Relaxed structures: Mg2Zn2S3Se

In Mg2Zn2S3Se, one Zn atom in 8 (next to 4 S) was replaced by Cu, Ga or Cd. All runs used one cell of 32 atoms, in which the atoms and the lattice relaxed.

Mg2Zn2S3Se (R3m), relaxed in r2SCAN+D4:
{"group": "R3m", "cell": {"a": 3.93, "c": 38.836}, "sites": [["Mg", "3a", 0, 0, 0.5028], ["Mg", "3a", 0, 0, 0.7514], ["S", "3a", 0, 0, 0.3109], ["S", "3a", 0, 0, 0.5657], ["S", "3a", 0, 0, 0.8142], ["Se", "3a", 0, 0, 0.0585], ["Zn", "3a", 0, 0, 0.251], ["Zn", "3a", 0, 0, 0.9956]]}

Cu substituting for Zn (next to 4 S) in Mg2Zn2S3Se (R3m), 1 in 8, spin-polarized, relaxed in r2SCAN:
{"group": "R3m", "cell": {"a": 7.895, "c": 38.684}, "sites": [["Cu", "3a", 0, 0, 0.2502], ["Mg", "3a", 0, 0, 0.503], ["Mg", "3a", 0, 0, 0.751], ["Mg", "9b", 0.1667, 0.3334, 0.0848], ["Mg", "9b", 0.1668, 0.3336, 0.8369], ["S", "3a", 0, 0, 0.309], ["S", "3a", 0, 0, 0.566], ["S", "3a", 0, 0, 0.8144], ["S", "9b", 0.0002, 0.5001, 0.8145], ["S", "9b", 0.1669, 0.3338, 0.6442], ["S", "9b", 0.1677, 0.3355, 0.9002], ["Se", "3a", 0, 0, 0.0588], ["Se", "9b", 0.0013, 0.5007, 0.0581], ["Zn", "3a", 0, 0, 0.9957], ["Zn", "9b", 0.1671, 0.3341, 0.3281], ["Zn", "9b", 0.1678, 0.3355, 0.5838]]}

Cu substituting for Zn (next to 4 S) in Mg2Zn2S3Se (R3m), 1 in 8, spin-polarized, relaxed in PBEsol:
{"group": "R3m", "cell": {"a": 7.829, "c": 38.758}, "sites": [["Cu", "3a", 0, 0, 0.2499], ["Mg", "3a", 0, 0, 0.5035], ["Mg", "3a", 0, 0, 0.7514], ["Mg", "9b", 0.1668, 0.3335, 0.085], ["Mg", "9b", 0.1668, 0.3336, 0.8374], ["S", "3a", 0, 0, 0.3089], ["S", "3a", 0, 0, 0.5664], ["S", "3a", 0, 0, 0.8144], ["S", "9b", 0.0002, 0.5001, 0.8145], ["S", "9b", 0.1668, 0.3335, 0.6441], ["S", "9b", 0.1687, 0.3375, 0.9004], ["Se", "3a", 0, 0, 0.058], ["Se", "9b", 0.0008, 0.5004, 0.0575], ["Zn", "3a", 0, 0, 0.9953], ["Zn", "9b", 0.0022, 0.5011, 0.9945], ["Zn", "9b", 0.168, 0.3361, 0.5841]]}

Cu substituting for Zn (next to 4 S) in Mg2Zn2S3Se (R3m), 1 in 8, spin-polarized, relaxed in r2SCAN+D4:
{"group": "R3m", "cell": {"a": 7.862, "c": 38.593}, "sites": [["Cu", "3a", 0, 0, 0.7501], ["Mg", "3a", 0, 0, 0.2489], ["Mg", "3a", 0, 0, 0.4969], ["Mg", "9b", 0.0001, 0.5001, 0.2484], ["Mg", "9b", 0.0002, 0.5001, 0.4965], ["S", "3a", 0, 0, 0.1857], ["S", "3a", 0, 0, 0.434], ["S", "3a", 0, 0, 0.691], ["S", "9b", 0.0004, 0.5002, 0.6891], ["S", "9b", 0.002, 0.501, 0.4332], ["S", "9b", 0.1668, 0.3335, 0.5188], ["Se", "3a", 0, 0, 0.9412], ["Se", "9b", 0.1673, 0.3346, 0.2753], ["Zn", "3a", 0, 0, 0.0044], ["Zn", "9b", 0.002, 0.501, 0.7494], ["Zn", "9b", 0.1667, 0.3334, 0.3386]]}

Ga substituting for Zn (next to 4 S) in Mg2Zn2S3Se (R3m), 1 in 8, spin-polarized, relaxed in r2SCAN:
{"group": "R3m", "cell": {"a": 7.958, "c": 38.804}, "sites": [["Ga", "3a", 0, 0, 0.2473], ["Mg", "3a", 0, 0, 0.5032], ["Mg", "3a", 0, 0, 0.75], ["Mg", "9b", 0.0031, 0.5015, 0.5022], ["Mg", "9b", 0.1668, 0.3335, 0.085], ["S", "3a", 0, 0, 0.3099], ["S", "3a", 0, 0, 0.5665], ["S", "3a", 0, 0, 0.8129], ["S", "9b", 0.0166, 0.5083, 0.5655], ["S", "9b", 0.1667, 0.3335, 0.6449], ["S", "9b", 0.1668, 0.3336, 0.1482], ["Se", "3a", 0, 0, 0.0594], ["Se", "9b", 0.0023, 0.5011, 0.0587], ["Zn", "3a", 0, 0, 0.9961], ["Zn", "9b", 0.0002, 0.5001, 0.2516], ["Zn", "9b", 0.1668, 0.3336, 0.3289]]}

Ga substituting for Zn (next to 4 S) in Mg2Zn2S3Se (R3m), 1 in 8, spin-polarized, relaxed in PBEsol:
{"group": "R3m", "cell": {"a": 7.914, "c": 38.766}, "sites": [["Ga", "3a", 0, 0, 0.2482], ["Mg", "3a", 0, 0, 0.5035], ["Mg", "3a", 0, 0, 0.75], ["Mg", "9b", 0.003, 0.5015, 0.5025], ["Mg", "9b", 0.1667, 0.3334, 0.085], ["S", "3a", 0, 0, 0.3104], ["S", "3a", 0, 0, 0.5668], ["S", "3a", 0, 0, 0.8129], ["S", "9b", 0.0145, 0.5072, 0.5658], ["S", "9b", 0.1668, 0.3335, 0.6447], ["S", "9b", 0.1668, 0.3336, 0.1481], ["Se", "3a", 0, 0, 0.0587], ["Se", "9b", 0.0023, 0.5011, 0.0581], ["Zn", "3a", 0, 0, 0.9957], ["Zn", "9b", 0.0008, 0.5004, 0.2517], ["Zn", "9b", 0.1671, 0.3342, 0.3286]]}

Ga substituting for Zn (next to 4 S) in Mg2Zn2S3Se (R3m), 1 in 8, spin-polarized, relaxed in r2SCAN+D4:
{"group": "R3m", "cell": {"a": 7.928, "c": 38.66}, "sites": [["Ga", "3a", 0, 0, 0.7531], ["Mg", "3a", 0, 0, 0.2501], ["Mg", "3a", 0, 0, 0.4967], ["Mg", "9b", 0.0003, 0.5001, 0.2483], ["Mg", "9b", 0.1683, 0.3365, 0.831], ["S", "3a", 0, 0, 0.1872], ["S", "3a", 0, 0, 0.4334], ["S", "3a", 0, 0, 0.6904], ["S", "9b", 0.0002, 0.5001, 0.6884], ["S", "9b", 0.0004, 0.5002, 0.1851], ["S", "9b", 0.1752, 0.3504, 0.7678], ["Se", "3a", 0, 0, 0.9406], ["Se", "9b", 0.1679, 0.3358, 0.2747], ["Zn", "3a", 0, 0, 0.0039], ["Zn", "9b", 0.1667, 0.3335, 0.3379], ["Zn", "9b", 0.1668, 0.3336, 0.0817]]}

Cd substituting for Zn (next to 4 S) in Mg2Zn2S3Se (R3m), 1 in 8, relaxed in r2SCAN:
{"group": "R3m", "cell": {"a": 7.938, "c": 39.118}, "sites": [["Cd", "3a", 0, 0, 0.7497], ["Mg", "3a", 0, 0, 0.2492], ["Mg", "3a", 0, 0, 0.497], ["Mg", "9b", 0.1669, 0.3338, 0.5819], ["Mg", "9b", 0.1681, 0.3362, 0.8317], ["S", "3a", 0, 0, 0.1872], ["S", "3a", 0, 0, 0.434], ["S", "3a", 0, 0, 0.6855], ["S", "9b", 0.0004, 0.5002, 0.1858], ["S", "9b", 0.1669, 0.3337, 0.0223], ["S", "9b", 0.1758, 0.3515, 0.7692], ["Se", "3a", 0, 0, 0.9414], ["Se", "9b", 0.1667, 0.3334, 0.2742], ["Zn", "3a", 0, 0, 0.0042], ["Zn", "9b", 0.0001, 0.5, 0.7488], ["Zn", "9b", 0.0019, 0.501, 0.0034]]}

Cd substituting for Zn (next to 4 S) in Mg2Zn2S3Se (R3m), 1 in 8, relaxed in PBEsol:
{"group": "R3m", "cell": {"a": 7.894, "c": 39.027}, "sites": [["Cd", "3a", 0, 0, 0.2503], ["Mg", "3a", 0, 0, 0.5034], ["Mg", "3a", 0, 0, 0.7508], ["Mg", "9b", 0.0005, 0.5003, 0.7515], ["Mg", "9b", 0.0028, 0.5014, 0.502], ["S", "3a", 0, 0, 0.3142], ["S", "3a", 0, 0, 0.5664], ["S", "3a", 0, 0, 0.8129], ["S", "9b", 0.0004, 0.5002, 0.311], ["S", "9b", 0.0181, 0.509, 0.5645], ["S", "9b", 0.1669, 0.3338, 0.1476], ["Se", "3a", 0, 0, 0.0581], ["Se", "9b", 0.0003, 0.5001, 0.0585], ["Zn", "3a", 0, 0, 0.9955], ["Zn", "9b", 0.0002, 0.5001, 0.2514], ["Zn", "9b", 0.1676, 0.3352, 0.3295]]}

Cd substituting for Zn (next to 4 S) in Mg2Zn2S3Se (R3m), 1 in 8, relaxed in r2SCAN+D4:
{"group": "R3m", "cell": {"a": 7.909, "c": 38.988}, "sites": [["Cd", "3a", 0, 0, 0.7498], ["Mg", "3a", 0, 0, 0.2492], ["Mg", "3a", 0, 0, 0.497], ["Mg", "9b", 0.1669, 0.3338, 0.5818], ["Mg", "9b", 0.1681, 0.3363, 0.8316], ["S", "3a", 0, 0, 0.1872], ["S", "3a", 0, 0, 0.434], ["S", "3a", 0, 0, 0.6855], ["S", "9b", 0.0004, 0.5002, 0.1857], ["S", "9b", 0.1669, 0.3337, 0.0223], ["S", "9b", 0.1758, 0.3517, 0.7692], ["Se", "3a", 0, 0, 0.9414], ["Se", "9b", 0.1667, 0.3334, 0.2742], ["Zn", "3a", 0, 0, 0.0043], ["Zn", "9b", 0.002, 0.501, 0.0035], ["Zn", "9b", 0.1667, 0.3334, 0.0821]]}
